Relaxed structures: Ti2PBi

Films of Ti2PBi with (11-20) faces were cut to different thicknesses. Each has the bulk's composition, and bare surfaces. Indices refer to the conventional cell of the ordered crystal (P63/mmc). The in-plane lattice was held at the bulk's, and all atoms relaxed.

The (11-20) surface of Ti2PBi (P63/mmc), 3.6 Å film, relaxed in r2SCAN:
16
Lattice="12.8484 0 0 0 6.3686 0 0 0 14.8152" pbc="T T F"
Bi 3.212 0.001 5.802
Bi 9.636 6.368 5.802
P 0 3.184 6.51
P 6.424 3.184 6.51
Ti 1.534 1.593 7.408
Ti 4.89 1.593 7.408
Ti 7.958 1.592 7.407
Ti 11.314 1.592 7.407
Ti 1.534 4.777 7.407
Ti 4.89 4.777 7.407
Ti 7.958 4.776 7.408
Ti 11.314 4.776 7.408
P 0 0 8.305
P 6.424 0 8.305
Bi 3.212 3.185 9.013
Bi 9.636 3.183 9.013

The (11-20) surface of Ti2PBi (P63/mmc), 3.6 Å film, relaxed in PBEsol:
16
Lattice="12.8003 0 0 0 6.288 0 0 0 14.8152" pbc="T T F"
Bi 9.6 0.006 5.801
Bi 3.2 6.282 5.801
P 0 3.144 6.53
P 6.4 3.144 6.53
Ti 1.54 1.57 7.404
Ti 4.86 1.57 7.404
Ti 7.94 1.574 7.411
Ti 11.26 1.574 7.411
Ti 1.54 4.714 7.411
Ti 4.86 4.714 7.411
Ti 7.94 4.718 7.404
Ti 11.26 4.718 7.404
P 0 0 8.286
P 6.4 0 8.286
Bi 3.2 3.138 9.014
Bi 9.6 3.15 9.014

The (11-20) surface of Ti2PBi (P63/mmc), 5.4 Å film, relaxed in r2SCAN:
24
Lattice="12.8484 0 0 0 6.3686 0 0 0 16.6304" pbc="T T F"
Bi 9.636 0.794 6.107
Bi 3.212 5.575 6.107
P 0 3.184 6.468
P 6.424 3.184 6.468
Ti 1.25 1.166 6.741
Ti 5.174 1.166 6.741
Ti 7.675 5.203 6.741
Ti 11.598 5.203 6.741
P 0 0 8.315
P 6.424 0 8.315
Ti 7.758 1.963 8.315
Ti 11.514 1.963 8.315
Bi 3.212 2.29 8.315
Bi 9.636 4.079 8.315
Ti 1.334 4.405 8.315
Ti 5.09 4.405 8.315
Ti 1.25 1.166 9.889
Ti 5.174 1.166 9.889
Ti 7.675 5.203 9.889
Ti 11.598 5.203 9.889
P 0 3.184 10.162
P 6.424 3.184 10.162
Bi 9.636 0.794 10.524
Bi 3.212 5.575 10.524

The (11-20) surface of Ti2PBi (P63/mmc), 5.4 Å film, relaxed in PBEsol:
24
Lattice="12.8003 0 0 0 6.288 0 0 0 16.6304" pbc="T T F"
Bi 9.6 0.835 6.231
Bi 3.2 5.453 6.231
P 0 3.144 6.453
P 6.4 3.144 6.453
Ti 1.232 1.142 6.737
Ti 5.168 1.142 6.737
Ti 7.632 5.146 6.737
Ti 11.568 5.146 6.737
P 0 0 8.315
P 6.4 0 8.315
Ti 7.702 1.981 8.315
Ti 11.498 1.981 8.315
Bi 3.2 2.214 8.315
Bi 9.6 4.074 8.315
Ti 1.302 4.307 8.315
Ti 5.098 4.307 8.315
Ti 1.232 1.142 9.893
Ti 5.168 1.142 9.893
Ti 7.632 5.146 9.893
Ti 11.568 5.146 9.893
P 0 3.144 10.177
P 6.4 3.144 10.177
Bi 9.6 0.835 10.399
Bi 3.2 5.453 10.399

The (11-20) surface of Ti2PBi (P63/mmc), 7.3 Å film, relaxed in r2SCAN:
32
Lattice="12.8484 0 0 0 6.3686 0 0 0 18.4456" pbc="T T F"
Bi 9.636 0.788 6.173
Bi 3.212 5.58 6.173
P 0 3.184 6.376
P 6.424 3.184 6.376
Ti 1.207 1.146 6.784
Ti 5.218 1.146 6.784
Ti 7.631 5.223 6.784
Ti 11.642 5.223 6.784
Ti 7.691 2.05 8.224
Ti 11.581 2.05 8.224
Ti 1.267 4.318 8.224
Ti 5.157 4.318 8.224
Bi 3.212 2.204 8.339
Bi 9.636 4.165 8.339
P 0 0 8.456
P 6.424 0 8.456
P 0 3.184 9.99
P 6.424 3.184 9.99
Bi 9.636 0.981 10.106
Bi 3.212 5.388 10.106
Ti 1.267 1.134 10.222
Ti 5.157 1.134 10.222
Ti 7.691 5.235 10.222
Ti 11.581 5.235 10.222
Ti 7.631 2.038 11.662
Ti 11.642 2.038 11.662
Ti 1.207 4.33 11.662
Ti 5.218 4.33 11.662
P 0 0 12.069
P 6.424 0 12.069
Bi 3.212 2.396 12.272
Bi 9.636 3.973 12.272

The (11-20) surface of Ti2PBi (P63/mmc), 7.3 Å film, relaxed in PBEsol:
32
Lattice="12.8003 0 0 0 6.288 0 0 0 18.4456" pbc="T T F"
Bi 9.6 0.805 6.298
Bi 3.2 5.483 6.298
P 0 3.144 6.378
P 6.4 3.144 6.378
Ti 1.182 1.121 6.799
Ti 5.218 1.121 6.799
Ti 7.582 5.167 6.799
Ti 11.618 5.167 6.799
Ti 7.654 2.036 8.23
Ti 11.547 2.036 8.23
Ti 1.254 4.252 8.23
Ti 5.146 4.252 8.23
Bi 3.2 2.156 8.354
Bi 9.6 4.132 8.354
P 0 0 8.472
P 6.4 0 8.472
P 0 3.144 9.974
P 6.4 3.144 9.974
Bi 9.6 0.988 10.091
Bi 3.2 5.3 10.091
Ti 1.254 1.108 10.215
Ti 5.146 1.108 10.215
Ti 7.654 5.18 10.215
Ti 11.547 5.18 10.215
Ti 7.582 2.023 11.647
Ti 11.618 2.023 11.647
Ti 1.182 4.265 11.647
Ti 5.218 4.265 11.647
P 0 0 12.068
P 6.4 0 12.068
Bi 3.2 2.339 12.148
Bi 9.6 3.949 12.148

The (11-20) surface of Ti2PBi (P63/mmc), 9.1 Å film, relaxed in r2SCAN:
40
Lattice="12.8484 0 0 0 6.3686 0 0 0 20.2608" pbc="T T F"
Bi 9.636 0.809 6.118
Bi 3.212 5.56 6.118
P 0 3.184 6.396
P 6.424 3.184 6.396
Ti 1.22 1.129 6.724
Ti 5.204 1.129 6.724
Ti 7.645 5.24 6.724
Ti 11.628 5.24 6.724
Ti 7.703 2.033 8.205
Ti 11.569 2.033 8.205
Ti 1.279 4.336 8.205
Ti 5.145 4.336 8.205
Bi 3.212 2.2 8.302
Bi 9.636 4.168 8.302
P 0 0 8.372
P 6.424 0 8.372
Bi 9.636 1.049 10.13
Ti 1.221 1.071 10.13
Ti 5.203 1.071 10.13
P 0 3.184 10.13
P 6.424 3.184 10.13
Bi 3.212 5.319 10.13
Ti 7.645 5.298 10.13
Ti 11.628 5.298 10.13
P 0 0 11.889
P 6.424 0 11.889
Bi 3.212 2.2 11.959
Bi 9.636 4.168 11.959
Ti 7.703 2.033 12.056
Ti 11.569 2.033 12.056
Ti 1.279 4.336 12.056
Ti 5.145 4.336 12.056
Ti 1.22 1.129 13.537
Ti 5.204 1.129 13.537
Ti 7.645 5.24 13.537
Ti 11.628 5.24 13.537
P 0 3.184 13.864
P 6.424 3.184 13.864
Bi 9.636 0.809 14.143
Bi 3.212 5.56 14.143

The (11-20) surface of Ti2PBi (P63/mmc), 9.1 Å film, relaxed in PBEsol:
40
Lattice="12.8003 0 0 0 6.288 0 0 0 20.2608" pbc="T T F"
Bi 9.6 0.828 6.27
Bi 3.2 5.46 6.27
P 0 3.144 6.406
P 6.4 3.144 6.406
Ti 1.192 1.106 6.739
Ti 5.208 1.106 6.739
Ti 7.593 5.182 6.739
Ti 11.608 5.182 6.739
Ti 7.652 2.046 8.257
Ti 11.549 2.046 8.257
Bi 3.2 2.146 8.316
Bi 9.6 4.142 8.316
Ti 1.252 4.242 8.257
Ti 5.148 4.242 8.257
P 0 0 8.397
P 6.4 0 8.397
Bi 9.6 1.04 10.13
Ti 1.214 1.07 10.13
Ti 5.186 1.07 10.13
P 0 3.144 10.13
P 6.4 3.144 10.13
Bi 3.2 5.248 10.13
Ti 7.615 5.218 10.13
Ti 11.586 5.218 10.13
P 0 0 11.864
P 6.4 0 11.864
Bi 3.2 2.146 11.944
Bi 9.6 4.142 11.944
Ti 7.652 2.046 12.004
Ti 11.549 2.046 12.004
Ti 1.252 4.242 12.004
Ti 5.148 4.242 12.004
Ti 1.192 1.106 13.521
Ti 5.208 1.106 13.521
Ti 7.593 5.182 13.521
Ti 11.608 5.182 13.521
P 0 3.144 13.854
P 6.4 3.144 13.854
Bi 9.6 0.828 13.991
Bi 3.2 5.46 13.991
